Relaxed structures from a DFT study of interstitial Ta in Dy2O3 (Ia-3)

They can include metastable forms and reference structures, such as a clean host or a free molecule. Learned potentials proposed many of the starting structures, and made any amorphous part.

A periodic cell (Dy64O96Ta, charge +1, atomic moments summing to 1.6 μB), relaxed in r2SCAN:
161
Lattice="-10.5989 -10.5989 0 -10.5989 0 -10.5989 0 -10.5989 -10.5989" pbc="T T T"
O -12.101 -11.987 -20.029
O -14.75 -14.391 -19.787
O -17.268 -16.928 -19.698
Dy -13.588 -16.089 -18.549
Ta -13.249 -13.249 -18.548
Dy -12.909 -10.408 -18.547
Dy -16.097 -13.271 -18.222
Dy -10.577 -7.928 -18.196
O -17.319 -14.89 -17.361
O -14.5 -11.759 -17.438
O -9.229 -9.569 -17.398
O -16.952 -19.7 -17.272
O -14.854 -17.437 -17.255
O -11.748 -12.106 -17.309
O -14.396 -14.51 -17.067
O -19.709 -17.276 -16.936
O -12.068 -9.189 -16.909
Dy -13.235 -18.233 -15.873
Dy -15.89 -15.901 -15.899
Dy -18.574 -13.601 -15.874
Dy -10.604 -10.613 -15.899
Dy -7.955 -8.296 -15.897
Dy -13.249 -12.934 -15.747
O -14.414 -19.824 -14.855
O -17.385 -17.262 -14.872
O -9.103 -11.977 -14.86
O -14.402 -9.233 -14.877
O -12.085 -14.551 -14.817
O -11.634 -17.401 -14.523
O -16.931 -14.405 -14.532
O -14.892 -12.069 -14.502
O -9.576 -9.113 -14.536
O -11.642 -6.787 -14.515
O -14.521 -16.94 -14.405
O -19.823 -14.856 -14.404
O -9.22 -14.862 -14.398
O -11.954 -11.643 -14.371
O -6.682 -9.547 -14.407
Dy -15.908 -18.544 -13.596
Dy -10.58 -13.26 -13.572
Dy -18.205 -15.9 -13.252
Dy -8.3 -10.591 -13.254
Dy -2.996 -10.585 -13.267
Dy -12.9 -5.311 -13.255
Dy -12.902 -15.912 -13.23
Dy -13.597 -10.587 -13.241
Dy -10.589 -18.552 -12.901
Dy -15.903 -13.248 -12.899
Dy -5.319 -13.238 -12.925
Dy -10.6 -7.943 -12.902
O -11.977 -20.156 -12.092
O -9.217 -16.95 -12.09
O -14.523 -14.851 -12.1
O -17.273 -11.641 -12.093
O -6.678 -11.635 -12.1
O -11.974 -9.544 -12.1
O -9.239 -6.321 -12.078
O -11.635 -14.407 -11.96
O -20.165 -12.092 -11.965
O -9.562 -12.084 -11.977
O -14.855 -9.111 -11.982
O -4.264 -9.096 -11.974
O -6.353 -6.792 -11.979
O -11.606 -3.829 -11.995
O -17.396 -14.525 -11.656
O -3.813 -11.946 -11.68
O -9.108 -9.217 -11.65
O -12.084 -17.272 -11.643
O -6.795 -14.52 -11.637
O -14.399 -11.971 -11.645
O -12.095 -6.665 -11.62
Dy -13.248 -2.964 -10.749
Dy -7.943 -18.201 -10.6
Dy -15.898 -15.891 -10.605
Dy -10.595 -15.897 -10.594
Dy -5.295 -15.884 -10.598
Dy -13.245 -13.589 -10.598
Dy -18.523 -12.897 -10.623
Dy -7.976 -12.903 -10.618
Dy -15.889 -10.605 -10.598
Dy -10.608 -10.595 -10.601
Dy -5.303 -10.596 -10.599
Dy -0.008 -10.596 -10.598
Dy -13.25 -8.31 -10.611
Dy -2.663 -8.264 -10.624
Dy -7.956 -7.6 -10.606
Dy -10.603 -5.294 -10.584
O -12.1 -11.968 -9.554
O -17.387 -9.222 -9.561
O -6.803 -9.223 -9.56
O -14.429 -6.709 -9.588
O -3.809 -6.657 -9.564
O -9.102 -14.522 -9.549
O -9.071 -3.932 -9.548
O -9.545 -17.396 -9.226
O -14.853 -14.4 -9.231
O -16.932 -12.096 -9.231
O -6.39 -12.098 -9.246
O -11.648 -9.1 -9.223
O -1.044 -9.06 -9.242
O -9.557 -6.792 -9.217
O -11.968 -14.854 -9.102
O -9.242 -11.634 -9.11
O -14.528 -9.56 -9.103
O -3.942 -9.507 -9.109
O -6.675 -6.338 -9.113
O -11.998 -4.139 -9.059
O -9.178 -1.009 -9.136
Dy -10.604 -13.244 -8.289
Dy -15.92 -7.971 -8.302
Dy -5.315 -7.926 -8.295
Dy -10.401 -2.628 -8.275
Dy -18.185 -10.588 -7.95
Dy -7.632 -10.578 -7.962
Dy -2.99 -5.296 -7.953
Dy -8.313 -15.909 -7.948
Dy -12.909 -10.602 -7.945
Dy -8.267 -5.321 -7.936
Dy -10.583 -7.973 -7.603
Dy -5.294 -2.654 -7.609
O -14.529 -11.643 -6.796
O -9.224 -9.56 -6.785
O -11.956 -6.391 -6.789
O -1.37 -6.338 -6.795
O -6.657 -4.264 -6.788
O -9.565 -14.401 -6.667
O -11.644 -12.097 -6.667
O -6.341 -9.106 -6.681
O -4.251 -6.798 -6.675
O -9.508 -3.8 -6.652
O -6.827 -11.966 -6.35
O -12.089 -9.241 -6.334
O -9.096 -6.675 -6.338
O -3.799 -3.93 -6.344
O -6.797 -1.376 -6.349
Dy -13.252 -12.908 -5.3
Dy -10.6 -10.606 -5.293
Dy -5.296 -10.604 -5.314
Dy -7.942 -8.298 -5.293
Dy -2.649 -7.588 -5.288
Dy -10.596 -5.302 -5.299
Dy -5.29 -5.304 -5.297
Dy -0.009 -5.293 -5.3
Dy -7.922 -2.995 -5.28
Dy -5.304 -0.002 -5.304
O -1.5 -3.927 -4.253
O -9.102 -11.972 -4.242
O -6.79 -6.681 -4.248
O -9.545 -9.106 -3.919
O -6.337 -3.815 -3.921
O -4.264 -1.491 -3.938
O -11.974 -11.646 -3.798
O -6.66 -9.577 -3.82
O -3.925 -6.354 -3.798
Dy -10.594 -13.249 -2.999
Dy -5.299 -7.955 -2.996
Dy -8.293 -10.597 -2.646
Dy -7.599 -5.308 -2.644
O -3.944 -4.256 -1.527
O -6.323 -6.785 -1.362
O -9.113 -9.235 -1.026

A periodic cell (Dy64O96Ta, charge -1), relaxed in r2SCAN:
161
Lattice="-10.5989 -10.5989 0 -10.5989 0 -10.5989 0 -10.5989 -10.5989" pbc="T T T"
Dy -15.875 -15.887 -21.177
Dy -10.61 -10.619 -21.175
O -12.037 -12.001 -20.083
O -14.783 -14.46 -19.795
O -17.273 -16.942 -19.698
Ta -13.252 -13.245 -18.551
Dy -12.938 -10.486 -18.57
Dy -13.559 -16.014 -18.526
Dy -16.011 -13.227 -18.238
Dy -10.595 -7.945 -18.202
O -17.321 -14.887 -17.37
O -9.224 -9.556 -17.398
O -16.949 -19.701 -17.271
O -11.715 -12.039 -17.301
O -14.496 -11.714 -17.336
O -14.863 -17.436 -17.242
O -14.457 -14.496 -17.015
O -19.711 -17.272 -16.942
O -12.071 -9.176 -16.91
Dy -13.24 -18.226 -15.878
Dy -15.885 -15.877 -15.922
Dy -10.633 -15.864 -15.932
Dy -18.552 -13.594 -15.895
Dy -15.878 -10.621 -15.91
Dy -10.622 -10.612 -15.92
Dy -7.955 -8.289 -15.899
Dy -13.227 -12.938 -15.783
O -14.417 -19.826 -14.86
O -17.394 -17.264 -14.859
O -9.094 -11.974 -14.854
O -14.398 -9.224 -14.854
O -12.08 -14.547 -14.772
O -11.638 -17.397 -14.52
O -16.942 -14.399 -14.523
O -14.887 -12.07 -14.474
O -9.56 -9.102 -14.532
O -11.642 -6.786 -14.524
O -14.523 -16.942 -14.394
O -19.824 -14.855 -14.412
O -9.22 -14.858 -14.399
O -11.942 -11.635 -14.361
O -6.678 -9.552 -14.409
Dy -15.907 -18.543 -13.596
Dy -10.579 -13.257 -13.571
Dy -18.209 -15.898 -13.254
Dy -8.296 -10.59 -13.254
Dy -2.996 -10.583 -13.268
Dy -12.903 -5.303 -13.252
Dy -12.902 -15.914 -13.228
Dy -13.594 -10.596 -13.244
Dy -10.59 -18.554 -12.901
Dy -15.903 -13.246 -12.897
Dy -5.319 -13.241 -12.926
Dy -10.599 -7.943 -12.909
O -11.974 -20.154 -12.103
O -9.22 -16.946 -12.088
O -14.521 -14.85 -12.092
O -17.272 -11.643 -12.085
O -6.678 -11.639 -12.098
O -11.972 -9.548 -12.096
O -9.233 -6.339 -12.095
O -20.154 -12.099 -11.974
O -9.56 -12.08 -11.971
O -14.854 -9.113 -11.973
O -4.259 -9.1 -11.977
O -6.346 -6.789 -11.977
O -11.61 -3.827 -12.022
O -11.629 -14.402 -11.945
O -3.818 -11.95 -11.723
O -12.079 -17.271 -11.637
O -17.395 -14.526 -11.65
O -6.804 -14.523 -11.642
O -14.397 -11.97 -11.629
O -9.109 -9.22 -11.646
O -12.098 -6.674 -11.642
Dy -13.271 -2.96 -10.712
Dy -7.943 -18.209 -10.598
Dy -15.901 -15.889 -10.605
Dy -10.592 -15.902 -10.589
Dy -13.245 -13.59 -10.596
Dy -18.544 -12.903 -10.602
Dy -7.969 -12.902 -10.614
Dy -15.893 -10.604 -10.594
Dy -10.608 -10.593 -10.602
Dy -5.266 -10.632 -10.566
Dy -13.251 -8.301 -10.604
Dy -2.658 -8.272 -10.619
Dy -7.954 -7.602 -10.608
Dy -10.621 -5.276 -10.585
O -9.105 -14.521 -9.55
O -12.1 -11.97 -9.553
O -17.384 -9.225 -9.555
O -6.799 -9.221 -9.558
O -14.426 -6.724 -9.588
O -3.803 -6.646 -9.569
O -9.061 -3.956 -9.563
O -1.036 -9.062 -9.255
O -9.548 -17.396 -9.226
O -14.853 -14.397 -9.228
O -16.929 -12.099 -9.227
O -6.424 -12.08 -9.248
O -11.647 -9.106 -9.221
O -9.554 -6.804 -9.224
O -12.002 -4.182 -9.158
O -11.969 -14.853 -9.097
O -9.252 -11.629 -9.103
O -14.527 -9.568 -9.098
O -3.948 -9.474 -9.118
O -6.671 -6.338 -9.117
O -9.175 -1.011 -9.127
Dy -10.601 -13.245 -8.291
Dy -15.902 -7.953 -8.295
Dy -5.315 -7.93 -8.296
Dy -10.484 -2.671 -8.259
Dy -18.196 -10.594 -7.951
Dy -7.627 -10.579 -7.957
Dy -2.991 -5.298 -7.953
Dy -8.301 -15.904 -7.946
Dy -12.907 -10.601 -7.945
Dy -8.271 -5.319 -7.941
Dy -10.583 -7.969 -7.603
Dy -5.297 -2.654 -7.607
O -14.527 -11.644 -6.8
O -9.227 -9.561 -6.781
O -11.95 -6.426 -6.78
O -1.371 -6.33 -6.8
O -6.646 -4.269 -6.795
O -9.568 -14.398 -6.671
O -11.644 -12.1 -6.67
O -6.343 -9.094 -6.674
O -4.251 -6.793 -6.677
O -9.473 -3.818 -6.65
O -6.836 -11.942 -6.336
O -12.095 -9.253 -6.329
O -9.1 -6.678 -6.34
O -3.798 -3.929 -6.344
O -6.792 -1.377 -6.348
Dy -10.604 -15.894 -5.304
Dy -13.252 -12.907 -5.302
Dy -15.905 -10.596 -5.308
Dy -10.596 -10.608 -5.293
Dy -7.944 -8.296 -5.29
Dy -2.647 -7.597 -5.294
Dy -5.29 -5.306 -5.296
Dy -7.929 -2.996 -5.284
O -6.789 -6.678 -4.252
O -1.501 -3.928 -4.268
O -9.102 -11.972 -4.248
O -4.269 -1.496 -3.952
O -9.552 -9.11 -3.921
O -6.337 -3.819 -3.927
O -11.976 -11.647 -3.806
O -6.666 -9.559 -3.802
O -3.926 -6.351 -3.802
Dy -10.594 -13.251 -3.001
Dy -5.298 -7.955 -2.989
Dy -8.288 -10.6 -2.644
Dy -7.602 -5.308 -2.644
O -3.956 -4.264 -1.536
O -6.339 -6.797 -1.366
O -9.101 -9.232 -1.04

A periodic cell (Dy64O96Ta, charge +5), relaxed in r2SCAN:
161
Lattice="-10.5989 -10.5989 0 -10.5989 0 -10.5989 0 -10.5989 -10.5989" pbc="T T T"
O -12.44 -12.031 -19.906
O -14.608 -14.056 -19.765
O -17.251 -16.896 -19.723
Ta -13.248 -13.25 -18.546
Dy -10.557 -7.924 -18.18
O -14.467 -11.889 -17.741
O -17.256 -14.923 -17.373
O -9.246 -9.602 -17.37
O -16.958 -19.68 -17.285
O -14.827 -17.404 -17.267
O -11.888 -12.443 -17.327
O -14.053 -14.468 -17.186
O -19.704 -17.29 -16.936
O -12.075 -9.241 -16.873
Dy -18.573 -13.616 -15.856
Dy -7.943 -8.303 -15.899
Dy -13.219 -18.255 -15.848
Dy -15.937 -15.982 -15.847
Dy -10.548 -10.56 -15.814
Dy -13.252 -12.977 -15.543
O -14.419 -19.819 -14.86
O -17.377 -17.266 -14.88
O -14.425 -9.246 -14.899
O -12.097 -14.568 -14.775
O -9.106 -11.974 -14.848
O -11.633 -17.398 -14.522
O -16.895 -14.426 -14.544
O -14.922 -12.075 -14.539
O -9.582 -9.119 -14.53
O -11.638 -6.793 -14.506
O -14.523 -16.948 -14.405
O -19.806 -14.859 -14.403
O -9.224 -14.864 -14.397
O -11.968 -11.67 -14.392
O -6.686 -9.541 -14.406
Dy -15.908 -18.562 -13.582
Dy -10.55 -13.278 -13.54
Dy -2.982 -10.569 -13.303
Dy -12.881 -5.341 -13.273
Dy -18.194 -15.897 -13.242
Dy -12.915 -15.929 -13.191
Dy -13.615 -10.558 -13.221
Dy -8.284 -10.589 -13.234
Dy -5.348 -13.22 -12.953
Dy -10.588 -18.535 -12.912
Dy -15.916 -13.249 -12.882
Dy -10.6 -7.955 -12.894
O -11.973 -20.149 -12.089
O -9.212 -16.957 -12.087
O -14.53 -14.84 -12.105
O -17.289 -11.638 -12.091
O -6.674 -11.634 -12.097
O -11.987 -9.54 -12.115
O -9.231 -6.316 -12.077
O -20.2 -12.072 -11.95
O -9.562 -12.078 -11.977
O -14.858 -9.106 -11.988
O -4.264 -9.1 -11.972
O -6.357 -6.79 -11.984
O -11.574 -3.823 -11.956
O -11.629 -14.417 -11.949
O -17.416 -14.51 -11.657
O -14.409 -11.962 -11.664
O -3.8 -11.93 -11.718
O -9.108 -9.212 -11.655
O -12.078 -17.278 -11.634
O -6.791 -14.524 -11.646
O -12.072 -6.653 -11.595
Dy -7.954 -18.196 -10.595
Dy -15.894 -15.882 -10.599
Dy -10.596 -15.895 -10.581
Dy -13.239 -13.578 -10.591
Dy -18.522 -12.882 -10.639
Dy -8.005 -12.916 -10.627
Dy -15.896 -10.601 -10.595
Dy -10.615 -10.597 -10.594
Dy -5.326 -10.572 -10.624
Dy -13.247 -8.315 -10.616
Dy -2.679 -8.243 -10.647
Dy -7.935 -7.615 -10.608
Dy -10.515 -5.35 -10.637
O -17.392 -9.209 -9.558
O -6.799 -9.224 -9.562
O -14.422 -6.658 -9.622
O -3.817 -6.651 -9.566
O -9.091 -14.531 -9.538
O -12.101 -11.961 -9.549
O -9.093 -3.93 -9.527
O -6.421 -12.097 -9.267
O -9.539 -17.417 -9.209
O -14.85 -14.396 -9.236
O -16.964 -12.088 -9.235
O -11.657 -9.092 -9.23
O -1.071 -9.094 -9.227
O -9.549 -6.792 -9.223
O -11.96 -14.85 -9.094
O -9.247 -11.63 -9.116
O -14.536 -9.533 -9.108
O -3.968 -9.478 -9.099
O -6.678 -6.336 -9.118
O -9.24 -0.977 -9.121
O -12.029 -4.011 -8.755
Dy -10.604 -13.24 -8.277
Dy -15.939 -7.976 -8.315
Dy -5.329 -7.893 -8.281
Dy -10.245 -2.647 -8.22
Dy -7.655 -10.55 -7.977
Dy -13.519 -5.654 -7.951
Dy -2.979 -5.294 -7.956
Dy -8.314 -15.917 -7.948
Dy -18.183 -10.581 -7.947
Dy -12.919 -10.605 -7.939
Dy -2.378 -10.245 -7.945
Dy -8.242 -5.349 -7.918
Dy -5.654 -13.252 -7.677
Dy -10.568 -8.005 -7.615
Dy -5.293 -2.659 -7.618
O -14.536 -11.647 -6.801
O -9.219 -9.563 -6.777
O -11.929 -6.422 -6.797
O -1.362 -6.367 -6.787
O -6.651 -4.269 -6.779
O -9.532 -14.41 -6.66
O -11.646 -12.102 -6.659
O -6.348 -9.107 -6.672
O -4.24 -6.807 -6.666
O -9.477 -3.801 -6.629
O -6.804 -11.969 -6.369
O -6.806 -1.368 -6.357
O -12.08 -9.248 -6.329
O -9.099 -6.675 -6.333
O -3.796 -3.938 -6.346
Dy -13.257 -12.92 -5.304
Dy -15.9 -10.603 -5.314
Dy -10.602 -10.615 -5.296
Dy -5.382 -10.549 -5.259
Dy -7.962 -8.284 -5.287
Dy -2.65 -7.584 -5.28
Dy -10.572 -5.326 -5.272
Dy -5.282 -5.302 -5.301
Dy -0.002 -5.298 -5.3
Dy -7.893 -2.983 -5.268
O -9.08 -11.988 -4.239
O -6.789 -6.687 -4.24
O -1.488 -3.938 -4.231
O -9.54 -9.109 -3.911
O -6.335 -3.821 -3.918
O -4.268 -1.482 -3.946
O -11.966 -11.658 -3.79
O -6.666 -9.582 -3.818
O -3.91 -6.36 -3.78
Dy -10.58 -13.248 -3.013
Dy -5.297 -7.944 -3.001
Dy -8.302 -10.601 -2.653
Dy -7.614 -5.31 -2.661
O -3.929 -4.229 -1.504
O -6.316 -6.78 -1.365
O -9.119 -9.232 -1.015
Dy -2.645 -2.922 -0.352
Dy -5.349 -5.339 -0.081
Dy -10.56 -10.516 -0.049

A periodic cell (Dy64O96Ta, atomic moments summing to 0.7 μB), relaxed in r2SCAN:
161
Lattice="-10.5989 -10.5989 0 -10.5989 0 -10.5989 0 -10.5989 -10.5989" pbc="T T T"
O -12.092 -11.988 -20.06
O -14.761 -14.405 -19.808
O -17.269 -16.934 -19.696
Dy -13.571 -16.049 -18.555
Ta -13.249 -13.248 -18.55
Dy -12.926 -10.448 -18.541
Dy -16.049 -13.256 -18.226
Dy -10.588 -7.937 -18.199
O -17.314 -14.896 -17.358
O -14.508 -11.737 -17.392
O -9.228 -9.564 -17.4
O -16.954 -19.702 -17.274
O -11.738 -12.093 -17.288
O -14.859 -17.442 -17.248
O -14.404 -14.508 -17.036
O -19.709 -17.273 -16.94
O -12.059 -9.184 -16.901
Dy -13.237 -18.228 -15.877
Dy -15.876 -15.887 -15.91
Dy -10.601 -15.896 -15.9
Dy -18.56 -13.598 -15.887
Dy -10.611 -10.622 -15.909
Dy -7.957 -8.295 -15.898
Dy -13.256 -12.927 -15.746
O -14.416 -19.825 -14.859
O -17.388 -17.264 -14.869
O -9.099 -11.98 -14.855
O -14.397 -9.228 -14.863
O -12.08 -14.547 -14.803
O -11.634 -17.402 -14.517
O -16.934 -14.397 -14.527
O -14.896 -12.059 -14.482
O -9.57 -9.109 -14.533
O -11.641 -6.789 -14.523
O -14.517 -16.942 -14.399
O -19.823 -14.857 -14.409
O -9.218 -14.863 -14.394
O -11.949 -11.638 -14.355
O -6.679 -9.551 -14.41
Dy -15.909 -18.541 -13.599
Dy -10.578 -13.26 -13.569
Dy -18.203 -15.898 -13.257
Dy -8.3 -10.589 -13.255
Dy -2.999 -10.586 -13.267
Dy -12.9 -5.311 -13.26
Dy -12.899 -15.912 -13.23
Dy -13.597 -10.588 -13.236
Dy -10.588 -18.555 -12.897
Dy -15.903 -13.246 -12.894
Dy -5.321 -13.237 -12.928
Dy -10.599 -7.941 -12.903
O -11.98 -20.155 -12.098
O -9.219 -16.947 -12.087
O -14.52 -14.851 -12.096
O -17.273 -11.641 -12.088
O -6.68 -11.634 -12.103
O -11.975 -9.543 -12.094
O -9.234 -6.329 -12.088
O -11.632 -14.406 -11.953
O -20.163 -12.101 -11.97
O -9.56 -12.082 -11.971
O -14.857 -9.11 -11.973
O -4.264 -9.095 -11.98
O -6.348 -6.788 -11.978
O -11.602 -3.84 -12.014
O -17.394 -14.522 -11.655
O -3.818 -11.951 -11.693
O -12.081 -17.271 -11.638
O -6.799 -14.518 -11.641
O -14.399 -11.97 -11.632
O -9.111 -9.219 -11.647
O -12.1 -6.671 -11.634
Dy -13.241 -2.972 -10.748
Dy -7.941 -18.203 -10.598
Dy -15.9 -15.888 -10.605
Dy -10.592 -15.901 -10.588
Dy -5.288 -15.877 -10.588
Dy -13.244 -13.591 -10.596
Dy -18.536 -12.9 -10.609
Dy -7.968 -12.899 -10.612
Dy -15.893 -10.604 -10.594
Dy -10.61 -10.592 -10.601
Dy -5.297 -10.601 -10.597
Dy -0.021 -10.609 -10.586
Dy -13.252 -8.304 -10.603
Dy -2.661 -8.269 -10.62
Dy -7.956 -7.599 -10.609
Dy -10.61 -5.288 -10.576
O -9.101 -14.52 -9.55
O -12.1 -11.969 -9.552
O -17.388 -9.225 -9.557
O -6.803 -9.218 -9.563
O -14.438 -6.715 -9.596
O -3.807 -6.654 -9.566
O -9.056 -3.949 -9.559
O -9.543 -17.395 -9.222
O -14.852 -14.398 -9.229
O -16.932 -12.098 -9.228
O -6.394 -12.08 -9.247
O -11.647 -9.102 -9.22
O -1.039 -9.056 -9.248
O -9.556 -6.8 -9.218
O -11.968 -14.853 -9.098
O -9.245 -11.632 -9.107
O -14.528 -9.566 -9.099
O -3.947 -9.504 -9.118
O -6.672 -6.339 -9.116
O -11.988 -4.162 -9.105
O -9.183 -1.003 -9.139
Dy -10.601 -13.244 -8.29
Dy -15.909 -7.962 -8.298
Dy -5.313 -7.931 -8.299
Dy -10.449 -2.643 -8.271
Dy -18.194 -10.595 -7.952
Dy -7.629 -10.578 -7.96
Dy -2.991 -5.298 -7.953
Dy -8.304 -15.903 -7.945
Dy -12.907 -10.601 -7.944
Dy -8.27 -5.321 -7.938
Dy -10.585 -7.968 -7.599
Dy -5.298 -2.655 -7.607
O -14.529 -11.645 -6.8
O -9.226 -9.56 -6.782
O -11.951 -6.395 -6.78
O -1.371 -6.333 -6.799
O -6.654 -4.267 -6.791
O -9.565 -14.399 -6.67
O -11.645 -12.1 -6.669
O -6.343 -9.099 -6.68
O -4.251 -6.797 -6.678
O -9.504 -3.819 -6.651
O -6.842 -11.95 -6.339
O -12.091 -9.245 -6.332
O -9.095 -6.681 -6.335
O -3.799 -3.93 -6.345
O -6.797 -1.379 -6.347
Dy -10.604 -15.894 -5.304
Dy -13.253 -12.907 -5.301
Dy -15.905 -10.597 -5.31
Dy -10.597 -10.61 -5.292
Dy -5.289 -10.611 -5.321
Dy -7.942 -8.3 -5.288
Dy -2.647 -7.596 -5.295
Dy -5.289 -5.307 -5.297
Dy -7.93 -3 -5.286
O -6.788 -6.68 -4.251
O -1.5 -3.929 -4.265
O -9.103 -11.976 -4.243
O -9.551 -9.111 -3.919
O -6.338 -3.817 -3.926
O -4.266 -1.493 -3.945
O -11.977 -11.647 -3.801
O -6.665 -9.57 -3.809
O -3.923 -6.356 -3.803
Dy -10.594 -13.252 -3.003
Dy -5.299 -7.958 -2.994
Dy -8.294 -10.6 -2.641
Dy -7.598 -5.31 -2.643
O -3.949 -4.26 -1.542
O -6.329 -6.79 -1.365
O -9.109 -9.234 -1.03

A periodic cell (Dy64O96Ta, charge +2, atomic moments summing to 2.4 μB), relaxed in r2SCAN:
161
Lattice="-10.5989 -10.5989 0 -10.5989 0 -10.5989 0 -10.5989 -10.5989" pbc="T T T"
O -12.146 -12.008 -20.011
O -14.711 -14.352 -19.788
O -17.262 -16.918 -19.705
Dy -13.576 -16.114 -18.558
Ta -13.249 -13.249 -18.548
Dy -12.921 -10.383 -18.539
Dy -16.114 -13.258 -18.221
Dy -10.573 -7.927 -18.195
O -17.301 -14.889 -17.368
O -14.489 -11.786 -17.445
O -9.235 -9.579 -17.391
O -16.955 -19.697 -17.275
O -14.845 -17.425 -17.263
O -11.786 -12.146 -17.308
O -14.352 -14.489 -17.086
O -19.707 -17.277 -16.94
O -12.068 -9.196 -16.907
Dy -13.232 -18.234 -15.869
Dy -15.896 -15.912 -15.893
Dy -18.57 -13.602 -15.872
Dy -10.593 -10.601 -15.885
Dy -7.951 -8.294 -15.9
Dy -13.258 -12.921 -15.683
O -14.414 -19.821 -14.858
O -17.38 -17.258 -14.878
O -9.108 -11.975 -14.859
O -14.406 -9.235 -14.878
O -12.098 -14.545 -14.812
O -11.634 -17.399 -14.523
O -16.918 -14.406 -14.535
O -14.889 -12.069 -14.495
O -9.578 -9.117 -14.539
O -11.64 -6.79 -14.519
O -14.522 -16.938 -14.408
O -19.819 -14.857 -14.407
O -9.223 -14.863 -14.397
O -11.964 -11.652 -14.372
O -6.683 -9.544 -14.408
Dy -15.908 -18.546 -13.595
Dy -10.57 -13.265 -13.563
Dy -18.203 -15.897 -13.251
Dy -8.296 -10.59 -13.25
Dy -2.993 -10.58 -13.275
Dy -12.895 -5.325 -13.271
Dy -12.905 -15.917 -13.223
Dy -13.602 -10.573 -13.226
Dy -10.59 -18.55 -12.902
Dy -15.907 -13.249 -12.888
Dy -5.329 -13.232 -12.934
Dy -10.601 -7.947 -12.904
O -11.975 -20.158 -12.089
O -9.215 -16.953 -12.089
O -14.524 -14.849 -12.099
O -17.277 -11.64 -12.09
O -6.675 -11.634 -12.1
O -11.975 -9.542 -12.099
O -9.239 -6.32 -12.081
O -11.635 -14.41 -11.959
O -20.178 -12.091 -11.963
O -9.559 -12.083 -11.975
O -14.857 -9.108 -11.978
O -4.264 -9.098 -11.974
O -6.354 -6.79 -11.983
O -11.608 -3.83 -12.002
O -17.399 -14.522 -11.655
O -3.8 -11.953 -11.686
O -9.108 -9.215 -11.654
O -12.083 -17.275 -11.64
O -6.79 -14.522 -11.638
O -14.402 -11.967 -11.642
O -12.091 -6.663 -11.619
Dy -13.239 -2.977 -10.814
Dy -10.601 -21.184 -10.605
Dy -7.947 -18.203 -10.597
Dy -15.897 -15.89 -10.603
Dy -10.595 -15.897 -10.591
Dy -13.244 -13.587 -10.594
Dy -18.526 -12.895 -10.625
Dy -7.975 -12.905 -10.618
Dy -15.893 -10.604 -10.594
Dy -10.607 -10.595 -10.597
Dy -5.306 -10.592 -10.606
Dy -13.248 -8.309 -10.608
Dy -2.667 -8.263 -10.628
Dy -7.951 -7.602 -10.608
Dy -10.585 -5.305 -10.596
O -12.097 -11.966 -9.554
O -17.389 -9.22 -9.558
O -6.801 -9.223 -9.564
O -14.429 -6.702 -9.59
O -3.812 -6.659 -9.563
O -9.099 -14.523 -9.55
O -9.073 -3.935 -9.545
O -9.543 -17.399 -9.223
O -14.853 -14.4 -9.231
O -16.942 -12.095 -9.231
O -6.386 -12.098 -9.245
O -11.648 -9.099 -9.224
O -1.053 -9.072 -9.234
O -9.559 -6.79 -9.223
O -11.966 -14.853 -9.101
O -9.239 -11.635 -9.111
O -14.53 -9.556 -9.102
O -3.946 -9.512 -9.1
O -6.676 -6.34 -9.115
O -12.008 -4.112 -9.052
O -9.196 -1.009 -9.129
Dy -10.603 -13.244 -8.288
Dy -15.925 -7.972 -8.303
Dy -5.318 -7.923 -8.293
Dy -10.383 -2.64 -8.277
Dy -7.635 -10.569 -7.966
Dy -2.988 -5.295 -7.954
Dy -8.309 -15.907 -7.949
Dy -18.188 -10.59 -7.949
Dy -12.91 -10.603 -7.945
Dy -8.263 -5.329 -7.933
Dy -10.58 -7.975 -7.606
Dy -5.295 -2.654 -7.611
O -14.531 -11.644 -6.798
O -9.223 -9.559 -6.784
O -11.953 -6.386 -6.798
O -1.368 -6.343 -6.796
O -6.66 -4.263 -6.787
O -9.556 -14.402 -6.668
O -11.644 -12.097 -6.667
O -6.339 -9.109 -6.675
O -4.251 -6.8 -6.674
O -9.512 -3.8 -6.653
O -6.826 -11.964 -6.353
O -12.087 -9.239 -6.335
O -9.097 -6.675 -6.335
O -3.801 -3.932 -6.345
O -6.8 -1.375 -6.349
Dy -10.604 -15.893 -5.305
Dy -13.253 -12.91 -5.304
Dy -15.903 -10.6 -5.308
Dy -10.601 -10.607 -5.295
Dy -5.313 -10.593 -5.302
Dy -7.947 -8.296 -5.29
Dy -2.65 -7.589 -5.291
Dy -10.592 -5.306 -5.293
Dy -5.292 -5.304 -5.301
Dy -7.923 -2.993 -5.281
O -1.497 -3.931 -4.256
O -9.098 -11.975 -4.243
O -6.79 -6.683 -4.245
O -9.544 -9.108 -3.916
O -6.34 -3.816 -3.923
O -4.264 -1.488 -3.94
O -11.974 -11.648 -3.799
O -6.66 -9.578 -3.817
O -3.923 -6.356 -3.799
Dy -10.59 -13.248 -3.01
Dy -5.298 -7.951 -2.995
Dy -8.294 -10.601 -2.648
Dy -7.602 -5.309 -2.648
O -3.935 -4.246 -1.526
O -6.32 -6.782 -1.36
O -9.117 -9.239 -1.021
Dy -5.305 -5.297 -0.014
